Relaxed structures: CdHgZn2Se4

In CdHgZn2Se4, one Hg atom in 4 was replaced by Al, Cu or Ag. All runs used one cell of 32 atoms, in which the atoms and the lattice relaxed.

CdHgZn2Se4 (Pm), relaxed in r2SCAN+D3(BJ)-ATM:
{"group": "Pm", "cell": {"a": 6.887, "b": 4.138, "c": 7.159, "beta": 90.01}, "sites": [["Cd", "1b", 0.995, 0.5, 0.3329], ["Hg", "1a", 0.987, 0, 0.8331], ["Se", "1a", 0.1477, 0, 0.1679], ["Se", "1a", 0.606, 0, 0.8336], ["Se", "1b", 0.1481, 0.5, 0.6657], ["Se", "1b", 0.6122, 0.5, 0.3332], ["Zn", "1a", 0.5018, 0, 0.1683], ["Zn", "1b", 0.5022, 0.5, 0.6654]]}

CdHgZn2Se4 (Pm), relaxed in HSE06:
{"group": "Pm", "cell": {"a": 6.907, "b": 4.181, "c": 7.234, "beta": 90.01}, "sites": [["Cd", "1b", 0.996, 0.5, 0.3329], ["Hg", "1a", 0.9909, 0, 0.8333], ["Se", "1a", 0.1444, 0, 0.1677], ["Se", "1a", 0.6084, 0, 0.8335], ["Se", "1b", 0.1448, 0.5, 0.6659], ["Se", "1b", 0.612, 0.5, 0.3332], ["Zn", "1a", 0.5015, 0, 0.1677], ["Zn", "1b", 0.5019, 0.5, 0.6658]]}

CdHgZn2Se4 (Pm), relaxed in LC-ωPBE:
{"group": "Pm", "cell": {"a": 6.8, "b": 4.106, "c": 7.104, "beta": 90.0}, "sites": [["Cd", "1b", 0.9954, 0.5, 0.3331], ["Hg", "1a", 0.9897, 0, 0.8332], ["Se", "1a", 0.1453, 0, 0.1671], ["Se", "1a", 0.6086, 0, 0.8334], ["Se", "1b", 0.1455, 0.5, 0.6665], ["Se", "1b", 0.6118, 0.5, 0.3332], ["Zn", "1a", 0.5017, 0, 0.1676], ["Zn", "1b", 0.502, 0.5, 0.6659]]}

Al substituting for Hg in CdHgZn2Se4 (Pm), 1 in 4, relaxed in r2SCAN:
32
Lattice="6.9107 0 7.1638 -6.915 0 7.1678 -6.9129 -8.3057 0.002" pbc="T T T"
Se -4.141 -4.127 1.205
Al -0.042 0 1.198
Se -0.887 -1.955 2.282
Zn -3.565 -6.227 2.422
Zn -3.39 -2.046 2.379
Se -4.207 -2.092 4.748
Cd -6.886 -6.3 4.787
Se -4.231 -6.257 4.823
Cd 0.027 -2.006 4.785
Se 2.682 -2.049 4.821
Se -7.917 -4.177 5.916
Se -1.004 -4.129 5.914
Zn -3.552 0 5.942
Zn -3.451 -4.156 5.965
Se -1.107 0 6.014
Zn 3.479 0 6.005
Hg -6.799 -4.284 8.332
Hg 0.114 -4.021 8.329
Se -4.143 -4.179 8.371
Se -4.488 0 8.353
Hg 0.097 0 8.402
Se 2.741 0 8.372
Se -0.889 -6.351 9.448
Zn -3.392 -6.259 9.544
Se -8.028 -6.256 9.597
Zn -3.567 -2.078 9.588
Se -1.115 -2.05 9.595
Cd -6.852 -6.213 11.931
Se -4.209 -6.214 11.914
Cd 0.061 -2.092 11.929
Zn -3.453 -4.149 13.13
Se -0.911 0 13.289

Al substituting for Hg in CdHgZn2Se4 (Pm), 1 in 4, relaxed in PBEsol:
32
Lattice="6.8522 0 7.1287 -6.8534 0 7.1298 -6.8528 -8.2539 0.0005" pbc="T T T"
Se -4.114 -4.102 1.197
Al -0.033 0 1.194
Se -0.888 -1.956 2.278
Zn -3.526 -6.189 2.404
Zn -3.38 -2.031 2.366
Se -4.166 -2.077 4.728
Cd -6.814 -6.258 4.754
Se -4.184 -6.215 4.791
Cd 0.038 -1.996 4.754
Se 2.668 -2.039 4.791
Se -7.842 -4.154 5.888
Zn -3.428 -4.13 5.936
Se -0.989 -4.1 5.887
Zn -3.52 0 5.915
Se -1.08 0 5.975
Zn 3.44 0 5.977
Hg -6.747 -4.232 8.282
Se -4.115 -4.152 8.327
Hg 0.106 -4.022 8.281
Se -4.416 0 8.312
Se 2.698 0 8.328
Hg 0.071 0 8.353
Se -0.889 -6.298 9.407
Se -7.933 -6.204 9.548
Zn -3.38 -6.223 9.496
Zn -3.526 -2.065 9.533
Se -1.081 -2.05 9.547
Cd -6.787 -6.177 11.879
Se -4.167 -6.177 11.857
Cd 0.066 -2.077 11.879
Zn -3.429 -4.124 13.065
Se -0.906 0 13.212

Al substituting for Hg in CdHgZn2Se4 (Pm), 1 in 4, relaxed in r2SCAN+D3(BJ)-ATM:
32
Lattice="6.89 0 7.1273 -6.8947 0 7.1318 -6.8923 -8.2647 0.0022" pbc="T T T"
Se -4.128 -4.106 1.2
Al -0.046 0 1.192
Se -0.882 -1.951 2.271
Zn -3.562 -6.201 2.408
Zn -3.373 -2.039 2.369
Se -4.193 -2.082 4.724
Cd -6.866 -6.271 4.767
Se -4.222 -6.227 4.8
Cd 0.027 -1.994 4.764
Se 2.671 -2.038 4.797
Se -7.897 -4.154 5.886
Zn -3.442 -4.137 5.934
Se -1.005 -4.111 5.883
Zn -3.545 0 5.915
Se -1.11 0 5.991
Zn 3.473 0 5.972
Hg -6.775 -4.272 8.289
Se -4.13 -4.158 8.33
Hg 0.118 -3.993 8.287
Se -4.479 0 8.309
Se 2.743 0 8.331
Hg 0.112 0 8.364
Se -0.884 -6.313 9.4
Se -8.014 -6.229 9.546
Zn -3.375 -6.226 9.498
Zn -3.564 -2.064 9.538
Se -1.122 -2.035 9.544
Cd -6.827 -6.183 11.865
Se -4.196 -6.182 11.854
Cd 0.065 -2.082 11.863
Zn -3.445 -4.128 13.064
Se -0.91 0 13.217

Al substituting for Hg in CdHgZn2Se4 (Pm), 1 in 4, relaxed in HSE06:
32
Lattice="6.9043 0 7.2083 -6.9106 0 7.2142 -6.9074 -8.3627 0.003" pbc="T T T"
Se -4.158 -4.156 1.211
Al -0.028 0 1.207
Se -0.881 -1.955 2.295
Zn -3.547 -6.26 2.436
Zn -3.41 -2.054 2.386
Cd -6.882 -6.339 4.81
Se -4.224 -6.297 4.849
Se -4.203 -2.104 4.781
Se 2.684 -2.065 4.846
Cd 0.026 -2.023 4.807
Se -7.891 -4.209 5.958
Zn -3.449 -4.184 6.007
Se -0.984 -4.153 5.955
Zn -3.541 0 5.977
Se -1.076 0 6.046
Zn 3.464 0 6.047
Hg -6.82 -4.276 8.386
Se -4.161 -4.207 8.423
Hg 0.088 -4.087 8.383
Se -4.472 0 8.408
Se 2.701 0 8.419
Hg 0.046 0 8.462
Se -0.884 -6.408 9.506
Zn -3.413 -6.308 9.597
Zn -3.55 -2.103 9.647
Se -7.985 -6.279 9.657
Se -1.077 -2.084 9.654
Cd -6.855 -6.259 12.021
Se -4.207 -6.258 11.992
Cd 0.053 -2.103 12.018
Zn -3.452 -4.179 13.218
Se -0.9 0 13.384

Cu substituting for Hg in CdHgZn2Se4 (Pm), 1 in 4, spin-polarized, relaxed in r2SCAN:
32
Lattice="6.8735 0 7.1335 -6.8755 0 7.1353 -6.8745 -8.2261 0.0009" pbc="T T T"
Se -4.161 -4.107 1.19
Cu 0.039 0 1.19
Se -0.941 -1.879 2.281
Zn -3.497 -6.225 2.352
Zn -3.389 -2.047 2.38
Cd -6.835 -6.204 4.708
Se -4.198 -2.055 4.742
Cd 0.039 -2.022 4.707
Se -4.195 -6.186 4.756
Se 2.68 -2.04 4.755
Se -7.874 -4.137 5.923
Zn -3.448 -4.113 5.928
Se -0.999 -4.089 5.922
Zn 3.489 0 5.945
Zn -3.502 0 5.997
Se -1.051 0 5.951
Se -4.162 -4.119 8.324
Se -4.388 0 8.317
Hg 0.095 0 8.319
Se 2.705 0 8.32
Hg -6.809 -4.084 8.358
Hg 0.066 -4.142 8.357
Se -0.942 -6.347 9.416
Se -7.915 -6.171 9.547
Zn -3.39 -6.18 9.515
Se -1.041 -2.055 9.546
Zn -3.498 -2.002 9.486
Cd -6.842 -6.212 11.935
Se -4.199 -6.171 11.877
Cd 0.033 -2.014 11.934
Zn -3.449 -4.113 13.063
Se -0.944 0 13.273

Cu substituting for Hg in CdHgZn2Se4 (Pm), 1 in 4, spin-polarized, relaxed in PBEsol:
32
Lattice="6.8166 0 7.0797 -6.8179 0 7.0808 -6.8173 -8.1719 0.0006" pbc="T T T"
Se -4.132 -4.08 1.183
Cu 0.056 0 1.182
Zn -3.472 -6.184 2.333
Se -0.924 -1.861 2.256
Zn -3.356 -2.036 2.363
Cd -6.779 -6.157 4.663
Se -4.16 -6.145 4.72
Se -4.164 -2.04 4.708
Cd 0.038 -2.015 4.662
Se 2.657 -2.027 4.719
Se -7.804 -4.108 5.877
Zn -3.425 -4.086 5.886
Se -0.987 -4.064 5.877
Se -1.037 0 5.898
Zn 3.461 0 5.9
Zn -3.477 0 5.954
Hg -6.762 -4.055 8.298
Se -4.133 -4.092 8.264
Hg 0.055 -4.117 8.298
Se -4.36 0 8.255
Hg 0.092 0 8.253
Se 2.683 0 8.259
Se -0.925 -6.311 9.336
Zn -3.356 -6.135 9.443
Zn -3.473 -1.988 9.413
Se -7.845 -6.133 9.473
Se -1.028 -2.039 9.473
Cd -6.786 -6.178 11.845
Se -4.165 -6.132 11.788
Cd 0.031 -1.994 11.845
Zn -3.426 -4.086 12.966
Se -0.928 0 13.185

Cu substituting for Hg in CdHgZn2Se4 (Pm), 1 in 4, spin-polarized, relaxed in r2SCAN+D3(BJ)-ATM:
32
Lattice="6.8499 0 7.1029 -6.8526 0 7.1054 -6.8513 -8.1817 0.0012" pbc="T T T"
Se -4.146 -4.084 1.184
Cu 0.042 0 1.186
Zn -3.488 -6.192 2.341
Se -0.939 -1.867 2.274
Zn -3.377 -2.036 2.371
Cd -6.81 -6.171 4.69
Se -4.181 -6.153 4.735
Se -4.185 -2.044 4.721
Cd 0.042 -2.011 4.689
Se 2.67 -2.029 4.733
Se -7.849 -4.114 5.9
Zn -3.438 -4.091 5.903
Se -0.998 -4.068 5.898
Se -1.052 0 5.93
Zn 3.478 0 5.917
Zn -3.494 0 5.972
Hg -6.782 -4.061 8.323
Se -4.147 -4.098 8.288
Hg 0.069 -4.121 8.322
Se -4.377 0 8.28
Hg 0.1 0 8.286
Se 2.697 0 8.282
Se -0.94 -6.315 9.379
Zn -3.49 -1.99 9.445
Se -7.893 -6.137 9.507
Zn -3.378 -6.146 9.475
Se -1.042 -2.045 9.505
Se -4.186 -6.138 11.825
Cd -6.816 -6.18 11.882
Cd 0.035 -2.002 11.881
Zn -3.439 -4.091 13.007
Se -0.943 0 13.218

Cu substituting for Hg in CdHgZn2Se4 (Pm), 1 in 4, spin-polarized, relaxed in HSE06:
32
Lattice="6.8825 0 7.2375 -6.8818 0 7.2367 -6.8822 -8.2148 -0.0004" pbc="T T T"
Se -4.173 -4.1 1.194
Cu 0.011 0 1.214
Zn -3.486 -6.206 2.386
Zn -3.425 -2.022 2.408
Se -0.941 -1.85 2.374
Cd -6.841 -6.198 4.814
Se -4.197 -6.175 4.807
Se -4.201 -2.051 4.799
Cd 0.041 -2.017 4.814
Se 2.685 -2.04 4.807
Se -7.866 -4.116 6.021
Zn -3.45 -4.109 6.012
Se -0.984 -4.099 6.021
Zn 3.501 0 6.018
Zn -3.497 0 6.078
Se -1.031 0 6.075
Hg 0.064 -4.176 8.443
Se -4.173 -4.115 8.431
Hg -6.818 -4.039 8.443
Se -4.365 0 8.424
Se 2.676 0 8.413
Hg 0.049 0 8.468
Se -0.941 -6.365 9.611
Zn -3.425 -6.193 9.645
Zn -3.486 -2.008 9.623
Se -7.893 -6.117 9.677
Se -1.011 -2.097 9.677
Se -4.201 -6.164 12.036
Cd -6.849 -6.205 12.082
Cd 0.033 -2.009 12.082
Zn -3.449 -4.106 13.249
Se -0.931 0 13.433

Cu substituting for Hg in CdHgZn2Se4 (Pm), 1 in 4, spin-polarized, relaxed in LC-ωPBE:
32
Lattice="6.7805 0 7.1208 -6.7737 0 7.1142 -6.7771 -8.0611 -0.0033" pbc="T T T"
Se -4.109 -4.023 1.17
Cu 0.019 0 1.19
Zn -3.425 -6.087 2.345
Se -0.937 -1.794 2.348
Zn -3.385 -1.977 2.359
Cd -6.723 -6.089 4.747
Se -4.127 -6.058 4.722
Se -4.131 -2.014 4.712
Se 2.65 -2.003 4.725
Cd 0.054 -1.972 4.75
Se -7.749 -4.039 5.921
Zn -3.393 -4.032 5.913
Se -0.972 -4.022 5.924
Zn 3.446 0 5.92
Zn -3.441 0 5.969
Se -1.022 0 5.993
Hg 0.077 -4.119 8.294
Se -4.106 -4.038 8.287
Hg -6.701 -3.942 8.291
Se -4.286 0 8.28
Se 2.625 0 8.267
Hg 0.041 0 8.351
Se -0.933 -6.267 9.466
Zn -3.381 -6.084 9.476
Se -7.77 -5.982 9.511
Se -0.993 -2.079 9.515
Zn -3.422 -1.974 9.462
Se -4.128 -6.047 11.829
Cd -6.731 -6.087 11.872
Cd 0.046 -1.974 11.876
Zn -3.39 -4.029 13.03
Se -0.918 0 13.204

Ag substituting for Hg in CdHgZn2Se4 (Pm), 1 in 4, relaxed in r2SCAN:
32
Lattice="6.9291 0 7.1612 -6.9378 0 7.1694 -6.9335 -8.2379 0.0041" pbc="T T T"
Se -4.213 -4.128 1.189
Ag 0.144 0 1.216
Zn -3.465 -6.211 2.379
Zn -3.486 -2.064 2.405
Se -1.047 -1.992 2.364
Cd -6.896 -6.176 4.739
Cd 0.037 -2.062 4.735
Se -4.252 -6.175 4.762
Se -4.258 -2.051 4.783
Se 2.681 -2.063 4.757
Zn 3.464 0 5.941
Se -7.964 -4.127 5.969
Zn -3.487 -4.117 5.954
Se -1.031 -4.111 5.965
Zn -3.47 0 6.001
Se -1.017 0 5.954
Se 2.706 0 8.348
Hg 0.081 -4.176 8.375
Hg -6.853 -4.062 8.379
Se -4.217 -4.11 8.354
Se -4.214 0 8.356
Hg 0.077 0 8.355
Se -1.051 -6.246 9.53
Zn -3.469 -2.027 9.544
Se -7.948 -6.158 9.583
Zn -3.49 -6.174 9.57
Se -1.015 -2.08 9.579
Se -4.262 -6.187 11.948
Cd -6.911 -6.217 11.988
Cd 0.022 -2.021 11.984
Zn -3.491 -4.121 13.119
Se -1.046 0 13.214

Ag substituting for Hg in CdHgZn2Se4 (Pm), 1 in 4, relaxed in PBEsol:
32
Lattice="6.8704 0 7.1113 -6.8769 0 7.1174 -6.8736 -8.1853 0.003" pbc="T T T"
Se -4.18 -4.102 1.182
Ag 0.139 0 1.2
Se -1.024 -1.969 2.34
Zn -3.441 -6.17 2.362
Zn -3.452 -2.052 2.387
Cd -6.835 -6.135 4.701
Se -4.214 -6.137 4.729
Se -4.218 -2.038 4.749
Cd 0.038 -2.05 4.698
Se 2.66 -2.049 4.726
Se -7.889 -4.1 5.923
Zn -3.46 -4.091 5.914
Se -1.015 -4.086 5.92
Se -1.002 0 5.909
Zn 3.432 0 5.902
Zn -3.444 0 5.958
Se -4.183 -4.084 8.297
Hg 0.07 -4.144 8.317
Hg -6.803 -4.042 8.32
Se -4.193 0 8.296
Hg 0.075 0 8.294
Se 2.686 0 8.29
Se -1.027 -6.217 9.454
Se -7.875 -6.123 9.515
Zn -3.455 -6.133 9.501
Se -1.002 -2.062 9.512
Zn -3.444 -2.016 9.476
Cd -6.847 -6.18 11.902
Se -4.221 -6.147 11.863
Cd 0.027 -2.006 11.898
Zn -3.463 -4.094 13.029
Se -1.024 0 13.131

Ag substituting for Hg in CdHgZn2Se4 (Pm), 1 in 4, relaxed in r2SCAN+D3(BJ)-ATM:
32
Lattice="6.9077 0 7.1248 -6.917 0 7.1336 -6.9124 -8.1979 0.0044" pbc="T T T"
Se -4.199 -4.108 1.183
Ag 0.156 0 1.211
Se -1.049 -1.979 2.349
Zn -3.453 -6.179 2.368
Zn -3.478 -2.054 2.392
Cd -6.872 -6.146 4.712
Se -4.24 -6.145 4.738
Cd 0.041 -2.052 4.707
Se 2.672 -2.053 4.733
Se -4.246 -2.041 4.759
Se -7.943 -4.109 5.94
Zn -3.477 -4.097 5.924
Se -1.031 -4.089 5.935
Se -1.016 0 5.922
Zn 3.449 0 5.912
Zn -3.46 0 5.968
Hg 0.085 -4.158 8.334
Se -4.204 -4.089 8.312
Hg -6.828 -4.04 8.338
Se -4.197 0 8.313
Hg 0.076 0 8.314
Se 2.694 0 8.304
Se -1.053 -6.219 9.478
Se -7.926 -6.126 9.537
Zn -3.483 -6.144 9.521
Se -1.014 -2.072 9.532
Zn -3.458 -2.019 9.497
Cd -6.888 -6.189 11.932
Se -4.251 -6.157 11.888
Cd 0.024 -2.009 11.928
Zn -3.482 -4.101 13.053
Se -1.048 0 13.153

Ag substituting for Hg in CdHgZn2Se4 (Pm), 1 in 4, relaxed in HSE06:
32
Lattice="6.9301 0 7.2157 -6.939 0 7.2241 -6.9346 -8.2732 0.0042" pbc="T T T"
Se -4.23 -4.146 1.196
Ag 0.123 0 1.22
Zn -3.468 -6.237 2.394
Zn -3.487 -2.073 2.422
Se -1.03 -2.009 2.397
Cd -6.901 -6.202 4.787
Se -4.253 -6.201 4.795
Se -4.259 -2.06 4.817
Cd 0.034 -2.071 4.783
Se 2.682 -2.072 4.79
Se -7.949 -4.141 6.021
Zn -3.489 -4.135 6.002
Se -1.014 -4.133 6.017
Zn -3.47 0 6.049
Se -0.997 0 6.01
Zn 3.468 0 5.984
Hg 0.06 -4.195 8.434
Hg -6.875 -4.078 8.438
Se -4.234 -4.127 8.416
Se -4.219 0 8.417
Hg 0.066 0 8.419
Se 2.697 0 8.408
Se -1.034 -6.264 9.617
Zn -3.492 -6.2 9.642
Se -0.996 -2.089 9.646
Zn -3.472 -2.037 9.614
Se -7.931 -6.184 9.65
Se -4.263 -6.213 12.037
Cd -6.917 -6.242 12.073
Cd 0.017 -2.031 12.069
Zn -3.493 -4.139 13.222
Se -1.029 0 13.301
